Relaxed structures: AcCuF6

Films of AcCuF6 with (11-20) faces were cut to different thicknesses. Each has the bulk's composition, and bare surfaces. Indices refer to the conventional cell of the ordered crystal (R-3m). The in-plane lattice was held at the bulk's, and all atoms relaxed.

AcCuF6 (R-3m), spin-polarized, relaxed in PBEsol (VASP):
{"group": "R-3m", "cell": {"a": 7.124, "c": 6.838}, "sites": [["Ac", "3b", 0, 0, 0.5], ["Cu", "3a", 0, 0, 0], ["F", "18h", 0.0947, 0.5474, 0.8406]]}

AcCuF6 (R-3m), spin-polarized, relaxed in r2SCAN (VASP):
{"group": "R-3m", "cell": {"a": 7.145, "c": 6.873}, "sites": [["Ac", "3b", 0, 0, 0.5], ["Cu", "3a", 0, 0, 0], ["F", "18h", 0.0954, 0.5477, 0.8377]]}

The (11-20) surface of AcCuF6 (R-3m), 3.6 Å film, spin-polarized, relaxed in HSE06 (VASP):
8
Lattice="4.7287 0.0036 0 -1.392 6.0186 0 0 0 15.5501" pbc="T T F"
F 3.007 2.037 6.502
F 0.33 3.985 6.502
Ac 2.364 0.002 7.775
F 0.345 1.379 7.775
Cu -0.696 3.009 7.775
F 2.991 4.643 7.775
F 3.007 2.037 9.048
F 0.33 3.985 9.048

The (11-20) surface of AcCuF6 (R-3m), 3.6 Å film, spin-polarized, relaxed in PBEsol (VASP):
8
Lattice="4.7026 0.0005 0 -1.3883 5.9813 0 0 0 15.5501" pbc="T T F"
F 2.955 2.021 6.493
F 0.36 3.961 6.493
Ac 2.351 0 7.775
F 0.305 1.323 7.775
Cu -0.694 2.991 7.775
F 3.01 4.658 7.775
F 2.955 2.021 9.057
F 0.36 3.961 9.057

The (11-20) surface of AcCuF6 (R-3m), 3.6 Å film, spin-polarized, relaxed in r2SCAN (VASP):
8
Lattice="4.7189 0.0045 0 -1.388 6.0073 0 0 0 15.5501" pbc="T T F"
F 2.963 2.06 6.5
F 0.367 3.952 6.5
Ac 2.359 0.002 7.775
F 0.297 1.341 7.775
Cu -0.694 3.004 7.775
F 3.034 4.671 7.775
F 2.963 2.06 9.05
F 0.367 3.952 9.05

The (11-20) surface of AcCuF6 (R-3m), 7.1 Å film, spin-polarized, relaxed in HSE06 (VASP):
16
Lattice="4.7287 0.0036 0 -1.392 6.0186 0 0 0 19.1127" pbc="T T F"
F 2.881 2.07 6.475
F 0.455 3.952 6.475
F 0.199 1.325 7.638
Cu -0.696 3.009 7.606
F 3.137 4.697 7.638
Ac 2.364 0.002 7.929
F 2.893 2.31 9.004
F 0.443 3.713 9.004
F 1.139 0.703 10.108
F 2.197 5.319 10.108
Ac 1.668 3.011 11.184
Cu 0 0 11.507
F 3.833 1.688 11.475
F -0.497 4.334 11.475
F 1.151 0.943 12.637
F 2.185 5.079 12.637

The (11-20) surface of AcCuF6 (R-3m), 7.1 Å film, spin-polarized, relaxed in PBEsol (VASP):
16
Lattice="4.7026 0.0005 0 -1.3883 5.9813 0 0 0 19.1127" pbc="T T F"
F 2.83 2.043 6.482
F 0.485 3.939 6.482
F 0.174 1.279 7.641
Cu -0.694 2.991 7.616
F 3.14 4.703 7.641
Ac 2.351 0 7.933
F 2.862 2.289 9.022
F 0.452 3.692 9.022
F 1.146 0.702 10.091
F 2.168 5.28 10.091
Ac 1.657 2.991 11.18
Cu 0 0 11.497
F 3.834 1.712 11.472
F -0.52 4.27 11.472
F 1.179 0.948 12.63
F 2.135 5.034 12.63

The (11-20) surface of AcCuF6 (R-3m), 7.1 Å film, spin-polarized, relaxed in r2SCAN (VASP):
16
Lattice="4.7189 0.0045 0 -1.388 6.0073 0 0 0 19.1127" pbc="T T F"
F 2.849 2.088 6.482
F 0.482 3.924 6.482
F 0.173 1.302 7.644
Cu -0.694 3.004 7.619
F 3.158 4.71 7.644
Ac 2.359 0.002 7.921
F 2.879 2.316 9.019
F 0.451 3.696 9.019
F 1.145 0.693 10.093
F 2.185 5.319 10.093
Ac 1.665 3.006 11.192
Cu 0 0 11.493
F 3.852 1.706 11.469
F -0.521 4.306 11.469
F 1.176 0.92 12.631
F 2.155 5.091 12.631

The (11-20) surface of AcCuF6 (R-3m), 10.7 Å film, spin-polarized, relaxed in HSE06 (VASP):
24
Lattice="4.7287 0.0036 0 -1.392 6.0186 0 0 0 22.6754" pbc="T T F"
F 2.886 2.083 6.47
F 0.451 3.939 6.47
F 0.188 1.315 7.64
Cu -0.696 3.009 7.632
F 3.149 4.708 7.64
Ac 2.364 0.002 7.851
F 2.88 2.306 9.002
F 0.456 3.716 9.002
F 1.205 0.678 10.073
F 2.131 5.344 10.073
Cu 0 0 11.338
F 4.01 1.736 11.338
Ac 1.668 3.011 11.338
F -0.673 4.286 11.338
F 1.205 0.678 12.602
F 2.131 5.344 12.602
F 2.88 2.306 13.673
F 0.456 3.716 13.673
Ac 2.364 0.002 14.824
F 0.188 1.315 15.036
Cu -0.696 3.009 15.043
F 3.149 4.708 15.036
F 2.886 2.083 16.205
F 0.451 3.939 16.205

The (11-20) surface of AcCuF6 (R-3m), 10.7 Å film, spin-polarized, relaxed in PBEsol (VASP):
24
Lattice="4.7026 0.0005 0 -1.3883 5.9813 0 0 0 22.6754" pbc="T T F"
F 2.836 2.056 6.483
F 0.478 3.926 6.483
Cu -0.694 2.991 7.65
F 0.163 1.27 7.653
F 3.151 4.711 7.653
Ac 2.351 0 7.87
F 2.845 2.287 9.028
F 0.469 3.695 9.028
F 1.213 0.695 10.067
F 2.101 5.287 10.067
Cu 0 0 11.338
F 3.982 1.748 11.338
Ac 1.657 2.991 11.338
F -0.667 4.234 11.338
F 1.213 0.695 12.608
F 2.101 5.287 12.608
F 2.845 2.287 13.647
F 0.469 3.695 13.647
Ac 2.351 0 14.805
F 0.163 1.27 15.023
Cu -0.694 2.991 15.026
F 3.151 4.711 15.023
F 2.836 2.056 16.192
F 0.478 3.926 16.192

The (11-20) surface of AcCuF6 (R-3m), 10.7 Å film, spin-polarized, relaxed in r2SCAN (VASP):
24
Lattice="4.7189 0.0045 0 -1.388 6.0073 0 0 0 22.6754" pbc="T T F"
F 2.855 2.1 6.484
F 0.476 3.911 6.484
F 0.163 1.293 7.657
Cu -0.694 3.004 7.654
F 3.168 4.718 7.657
Ac 2.359 0.002 7.857
F 2.863 2.313 9.026
F 0.468 3.698 9.026
F 1.208 0.677 10.066
F 2.123 5.335 10.066
Cu 0 0 11.338
F 3.997 1.74 11.338
Ac 1.665 3.006 11.338
F -0.666 4.272 11.338
F 1.208 0.677 12.609
F 2.123 5.335 12.609
F 2.863 2.313 13.649
F 0.468 3.698 13.649
Ac 2.359 0.002 14.818
F 0.163 1.293 15.018
Cu -0.694 3.004 15.022
F 3.168 4.718 15.018
F 2.855 2.1 16.191
F 0.476 3.911 16.191
